Relaxed structures: Pr2CuO4

Films of Pr2CuO4 with (100) faces were cut to different thicknesses. Each has the bulk's composition, and bare surfaces. The in-plane lattice was held at the bulk's, and all atoms relaxed.

Pr2CuO4 (I4/mmm), spin-polarized, relaxed in PBEsol:
{"group": "I4/mmm", "cell": {"a": 3.907, "c": 11.713}, "sites": [["Cu", "2a", 0, 0, 0], ["O", "4c", 0, 0.5, 0], ["O", "4d", 0, 0.5, 0.25], ["Pr", "4e", 0, 0, 0.3551]]}

Pr2CuO4 (I4/mmm), spin-polarized, relaxed in r2SCAN:
{"group": "I4/mmm", "cell": {"a": 3.947, "c": 11.92}, "sites": [["Cu", "2a", 0, 0, 0], ["O", "4c", 0, 0.5, 0], ["O", "4d", 0, 0.5, 0.25], ["Pr", "4e", 0, 0, 0.3542]]}

The (100) surface of Pr2CuO4 (I4/mmm), 3.9 Å film, spin-polarized, relaxed in PBEsol:
14
Lattice="11.713 0 0 0 3.907 0 0 0 14.9536" pbc="T T F"
O 0 0 6.387
Cu 5.856 1.954 6.428
O 2.803 0 6.543
O 8.91 0 6.543
O 5.856 0 6.562
Pr 1.644 1.954 6.779
Pr 10.069 1.954 6.779
Pr 4.212 0 8.174
Pr 7.501 0 8.174
O 0 1.954 8.392
O 3.054 1.954 8.41
O 8.659 1.954 8.41
Cu 0 0 8.525
O 5.856 1.954 8.566

The (100) surface of Pr2CuO4 (I4/mmm), 5.9 Å film, spin-polarized, relaxed in PBEsol:
21
Lattice="11.713 0 0 0 3.907 0 0 0 16.9071" pbc="T T F"
O 0 0 6.481
O 2.804 0 6.516
O 8.909 0 6.516
Cu 5.856 1.954 6.491
Pr 1.725 1.954 6.615
Pr 9.988 1.954 6.615
O 5.856 0 6.706
Cu 0 0 8.454
Pr 4.203 0 8.454
Pr 7.51 0 8.454
O 0 1.954 8.454
O 2.928 1.954 8.454
O 5.856 1.954 8.454
O 8.785 1.954 8.454
O 5.856 0 10.201
Pr 1.725 1.954 10.292
Pr 9.988 1.954 10.292
O 0 0 10.426
O 2.804 0 10.391
O 8.909 0 10.391
Cu 5.856 1.954 10.416

The (100) surface of Pr2CuO4 (I4/mmm), 7.8 Å film, spin-polarized, relaxed in PBEsol:
28
Lattice="11.713 0 0 0 3.907 0 0 0 18.8607" pbc="T T F"
O 0 0 6.405
O 2.828 0 6.515
O 8.885 0 6.515
Cu 5.856 1.954 6.524
Pr 1.723 1.954 6.627
Pr 9.99 1.954 6.627
O 5.856 0 6.728
Cu 0 0 8.33
Pr 4.17 0 8.371
Pr 7.543 0 8.371
O 0 1.954 8.35
O 2.911 1.954 8.458
O 8.802 1.954 8.458
O 5.856 1.954 8.644
O 0 0 10.216
O 2.946 0 10.403
O 8.767 0 10.403
O 5.856 0 10.51
Pr 1.687 1.954 10.489
Cu 5.856 1.954 10.53
Pr 10.026 1.954 10.489
O 0 1.954 12.132
Pr 4.133 0 12.233
Pr 7.58 0 12.233
Cu 0 0 12.336
O 3.029 1.954 12.345
O 8.684 1.954 12.345
O 5.856 1.954 12.456

The (100) surface of Pr2CuO4 (I4/mmm), 9.8 Å film, spin-polarized, relaxed in PBEsol:
35
Lattice="11.713 0 0 0 3.907 0 0 0 20.8143" pbc="T T F"
O 0 0 6.423
O 2.806 0 6.53
O 8.907 0 6.53
Cu 5.856 1.954 6.459
Pr 1.707 1.954 6.64
Pr 10.006 1.954 6.64
O 5.856 0 6.7
Cu 0 0 8.409
Pr 4.187 0 8.385
Pr 7.526 0 8.385
O 0 1.954 8.44
O 2.931 1.954 8.455
O 5.856 1.954 8.549
O 8.782 1.954 8.455
O 0 0 10.407
O 2.924 0 10.407
O 5.856 0 10.407
O 8.789 0 10.407
Pr 1.717 1.954 10.407
Cu 5.856 1.954 10.407
Pr 9.996 1.954 10.407
O 5.856 1.954 12.265
Cu 0 0 12.405
Pr 4.187 0 12.429
Pr 7.526 0 12.429
O 0 1.954 12.374
O 2.931 1.954 12.359
O 8.782 1.954 12.359
O 5.856 0 14.115
Pr 1.707 1.954 14.174
Pr 10.006 1.954 14.174
O 2.806 0 14.285
O 8.907 0 14.285
O 0 0 14.391
Cu 5.856 1.954 14.355
